Crystal record: Lu2TeH4 (R-3m)

Lu2TeH4 was built from La2TeH4 (R-3m) by replacing La by Lu.

Method
Our DFT code relaxed the cell in PBEsol, with our DFT code's soft PAW datasets, plane waves to 420 eV, Gaussian smearing of 0.1 eV. That geometry also served for optB86b-vdW+SOC (VASP). A copy was also relaxed with the hybrid HSE06 (our DFT code) and the machine-learned potential MACE-MPA-0.

Computing times, on virtual CPUs of a shared AMD EPYC server
Method | k-points | One run
PBEsol (our DFT code) | 10×10×10 | 40 s on 1 CPU
optB86b-vdW+SOC (VASP) | 10×10×10 | not given
r2SCAN (our DFT code) | 10×10×10 | 37 s on 1 CPU
mBEEF (VASP) | 10×10×10 | not given
ωB97X (VASP) | 4×4×4 | not given
HSE06 (our DFT code) | 10×10×10 | 1.8 min on 16 CPUs
MACE-MPA-0 | n/a | under 1 s on 1 CPU
One run is the wall time to compute the 7-atom cell from scratch, at fixed geometry with those k-points, plus any analysis of its bands, orbitals and charges, which differs between methods. Semilocal runs correct the energies, forces and stresses of ωB97X (VASP) for a coarse k-mesh, and a single run's time leaves them out.

Structure
The crystal is trigonal (R-3m). Its primitive cell in POSCAR format:
Lu2TeH4
1.0
1.8466 3.1984 0
-1.8466 3.1984 0
0 -2.1323 7.2796
H Te Lu
4 1 2
Direct
0.138 0.138 0.4141
0.862 0.862 0.5859
0.4358 0.4358 0.3075
0.5642 0.5642 0.6925
0 0 0
0.2355 0.2355 0.7064
0.7645 0.7645 0.2936

Properties
Property | PBEsol | HSE06 | optB86b-vdW+SOC | MACE-MPA-0
Band gap (eV) | 0.32 | 1.43 | 0.57 | n/a
Formation energy (eV/atom) | −0.822 | −0.871 | n/a | −0.820
Volume per atom (Å³) | 12.28 | 12.85 | n/a | 12.51
Bulk modulus (GPa) | 86 | n/a | n/a | 79
Harmonic-mean electron mass (m_e) | 0.581 | 0.567 | 0.639 | n/a
Harmonic-mean hole mass (m_e) | 0.08 | 0.14 | 0.10 | n/a
Shear modulus (GPa) | 65 | n/a | n/a | 55

In PBEsol the gap is indirect; the valence edge is mainly H s; the conduction edge is mainly Lu d. ωB97X typically makes a semiconductor's gap 4.2 eV too wide. The hybrid ωB97X in the program VASP disagrees on the band gap, giving 6.01 eV.

Stability
At 0 K, PBEsol finds no imaginary vibration at the zone centre.